Relaxed structures: GaAlN2

Biaxial strain was applied to GaAlN2 in the (0001) plane. Positive strain is tensile. Indices refer to the conventional cell of the ordered crystal (R-3m). On the cubic axes of the simpler crystal in which Al and Ga aren't told apart, (0001) is of the type {111}. The atoms and the rest of the lattice relaxed, so that the only stress is the imposed one.

GaAlN2 (R-3m), -2% biaxial strain in the (0001) plane, relaxed in PBEsol (VASP):
{"group": "R-3m", "cell": {"a": 2.867, "c": 14.409}, "sites": [["Al", "3b", 0, 0, 0.5], ["Ga", "3a", 0, 0, 0], ["N", "6c", 0, 0, 0.2465]]}

GaAlN2 (R-3m), -1% biaxial strain in the (0001) plane, relaxed in PBEsol (VASP):
{"group": "R-3m", "cell": {"a": 2.896, "c": 14.369}, "sites": [["Al", "3b", 0, 0, 0.5], ["Ga", "3a", 0, 0, 0], ["N", "6c", 0, 0, 0.2465]]}

GaAlN2 (R-3m), +1% biaxial strain in the (0001) plane, relaxed in PBEsol (VASP):
{"group": "R-3m", "cell": {"a": 2.955, "c": 14.294}, "sites": [["Al", "3b", 0, 0, 0.5], ["Ga", "3a", 0, 0, 0], ["N", "6c", 0, 0, 0.2465]]}

GaAlN2 (R-3m), +2% biaxial strain in the (0001) plane, relaxed in PBEsol (VASP):
{"group": "R-3m", "cell": {"a": 2.984, "c": 14.258}, "sites": [["Al", "3b", 0, 0, 0.5], ["Ga", "3a", 0, 0, 0], ["N", "6c", 0, 0, 0.2466]]}

GaAlN2 (R-3m), +2% biaxial strain in the (0001) plane, other dimensions held, relaxed in PBEsol (VASP):
{"group": "R-3m", "cell": {"a": 2.984, "c": 14.331}, "sites": [["Al", "3b", 0, 0, 0.5], ["Ga", "3a", 0, 0, 0], ["N", "6c", 0, 0, 0.2466]]}
